Relaxed structures: CdZnTeSe

Superlattices of CdZnTeSe and CdZnSeS were built with (0001) interfaces. Each has n planes of Te and then n of S, and n was varied. Indices refer to the conventional cell of the ordered crystal (R3m). Each stands free: its atoms and lattice relaxed, so the two kinds of layer share one in-plane lattice. The two pure crystals are given unstrained, in the same structure.

Cd2Zn2TeSe2S (R3m), 2 + 2 superlattice, relaxed in PBEsol (VASP):
{"group": "R3m", "cell": {"a": 4.184, "c": 81.946}, "sites": [["Cd", "3a", 0, 0, 0.1252], ["Cd", "3a", 0, 0, 0.3713], ["Cd", "3a", 0, 0, 0.6251], ["Cd", "3a", 0, 0, 0.8789], ["S", "3a", 0, 0, 0.6559], ["S", "3a", 0, 0, 0.9097], ["Se", "3a", 0, 0, 0.026], ["Se", "3a", 0, 0, 0.2798], ["Se", "3a", 0, 0, 0.5335], ["Se", "3a", 0, 0, 0.7797], ["Te", "3a", 0, 0, 0.1591], ["Te", "3a", 0, 0, 0.4053], ["Zn", "3a", 0, 0, 0.2501], ["Zn", "3a", 0, 0, 0.504], ["Zn", "3a", 0, 0, 0.7501], ["Zn", "3a", 0, 0, 0.9963]]}
